Relaxed structures: Ba2ScBiTi2O9

In Ba2ScBiTi2O9, every Ti atom was replaced by Hf or Pb. Each began in the structure of Ba2ScBiTi2O9, and the atoms and the lattice relaxed within its symmetry.

Ba2ScBiTi2O9 (Cmmm), unstable to distortion according to a learned potential, relaxed in HSE06 (VASP):
{"group": "Cmmm", "cell": {"a": 5.697, "b": 16.831, "c": 3.998}, "sites": [["Ba", "4i", 0, 0.3329, 0], ["Bi", "2a", 0, 0, 0], ["O", "2b", 0, 0.5, 0], ["O", "4f", 0.25, 0.25, 0.5], ["O", "4i", 0, 0.1628, 0], ["O", "8q", 0.2284, 0.0831, 0.5], ["Sc", "2c", 0, 0.5, 0.5], ["Ti", "4j", 0, 0.1658, 0.5]]}

Ba2ScBiTi2O9 (Cmmm), unstable to distortion according to a learned potential, relaxed in PBEsol (VASP):
{"group": "Cmmm", "cell": {"a": 5.68, "b": 16.827, "c": 3.988}, "sites": [["Ba", "4i", 0, 0.3334, 0], ["Bi", "2a", 0, 0, 0], ["O", "2b", 0, 0.5, 0], ["O", "4f", 0.25, 0.25, 0.5], ["O", "4i", 0, 0.164, 0], ["O", "8q", 0.2303, 0.0833, 0.5], ["Sc", "2c", 0, 0.5, 0.5], ["Ti", "4j", 0, 0.1665, 0.5]]}

Ba2ScBiTi2O9 (Cmmm), unstable to distortion according to a learned potential, relaxed in r2SCAN (VASP):
{"group": "Cmmm", "cell": {"a": 5.718, "b": 16.913, "c": 4.012}, "sites": [["Ba", "4i", 0, 0.3333, 0], ["Bi", "2a", 0, 0, 0], ["O", "2b", 0, 0.5, 0], ["O", "4f", 0.25, 0.25, 0.5], ["O", "4i", 0, 0.1633, 0], ["O", "8q", 0.2294, 0.0832, 0.5], ["Sc", "2c", 0, 0.5, 0.5], ["Ti", "4j", 0, 0.1662, 0.5]]}

Ba2ScBiHf2O9 (Cmmm), unstable to distortion according to a learned potential, relaxed in PBEsol (VASP):
{"group": "Cmmm", "cell": {"a": 5.844, "b": 17.384, "c": 4.109}, "sites": [["Ba", "4i", 0, 0.3404, 0], ["Bi", "2a", 0, 0, 0], ["Hf", "4j", 0, 0.1658, 0.5], ["O", "2b", 0, 0.5, 0], ["O", "4f", 0.25, 0.25, 0.5], ["O", "4i", 0, 0.158, 0], ["O", "8q", 0.2403, 0.0807, 0.5], ["Sc", "2c", 0, 0.5, 0.5]]}

Ba2ScBiHf2O9 (Cmmm), unstable to distortion according to a learned potential, relaxed in r2SCAN (VASP):
{"group": "Cmmm", "cell": {"a": 5.873, "b": 17.455, "c": 4.126}, "sites": [["Ba", "4i", 0, 0.3395, 0], ["Bi", "2a", 0, 0, 0], ["Hf", "4j", 0, 0.1658, 0.5], ["O", "2b", 0, 0.5, 0], ["O", "4f", 0.25, 0.25, 0.5], ["O", "4i", 0, 0.1589, 0], ["O", "8q", 0.2386, 0.0807, 0.5], ["Sc", "2c", 0, 0.5, 0.5]]}

Ba2ScBiPb2O9 (Cmmm), unstable to distortion according to a learned potential, relaxed in PBEsol (VASP):
{"group": "Cmmm", "cell": {"a": 5.901, "b": 17.899, "c": 4.217}, "sites": [["Ba", "4i", 0, 0.3478, 0], ["Bi", "2a", 0, 0, 0], ["O", "2b", 0, 0.5, 0], ["O", "4f", 0.25, 0.25, 0.5], ["O", "4i", 0, 0.1413, 0], ["O", "8q", 0.2489, 0.0786, 0.5], ["Pb", "4j", 0, 0.1641, 0.5], ["Sc", "2c", 0, 0.5, 0.5]]}

Ba2ScBiPb2O9 (Cmmm), held on the lattice of Ba2ScBiTi2O9, relaxed in HSE06 (VASP):
{"group": "Cmmm", "cell": {"a": 5.697, "b": 16.831, "c": 3.998}, "sites": [["Ba", "4i", 0, 0.3425, 0], ["Bi", "2a", 0, 0, 0], ["O", "2b", 0, 0.5, 0], ["O", "4f", 0.25, 0.25, 0.5], ["O", "4i", 0, 0.1475, 0], ["O", "8q", 0.2446, 0.0782, 0.5], ["Pb", "4j", 0, 0.1652, 0.5], ["Sc", "2c", 0, 0.5, 0.5]]}

Ba2ScBiPb2O9 (Cmmm), held on the lattice of Ba2ScBiTi2O9, relaxed in PBEsol (VASP):
{"group": "Cmmm", "cell": {"a": 5.68, "b": 16.827, "c": 3.988}, "sites": [["Ba", "4i", 0, 0.343, 0], ["Bi", "2a", 0, 0, 0], ["O", "2b", 0, 0.5, 0], ["O", "4f", 0.25, 0.25, 0.5], ["O", "4i", 0, 0.1458, 0], ["O", "8q", 0.2471, 0.0783, 0.5], ["Pb", "4j", 0, 0.1652, 0.5], ["Sc", "2c", 0, 0.5, 0.5]]}

Ba2ScBiPb2O9 (Cmmm), held on the lattice of Ba2ScBiTi2O9, relaxed in r2SCAN (VASP):
{"group": "Cmmm", "cell": {"a": 5.718, "b": 16.913, "c": 4.012}, "sites": [["Ba", "4i", 0, 0.3422, 0], ["Bi", "2a", 0, 0, 0], ["O", "2b", 0, 0.5, 0], ["O", "4f", 0.25, 0.25, 0.5], ["O", "4i", 0, 0.1474, 0], ["O", "8q", 0.2454, 0.0782, 0.5], ["Pb", "4j", 0, 0.1651, 0.5], ["Sc", "2c", 0, 0.5, 0.5]]}
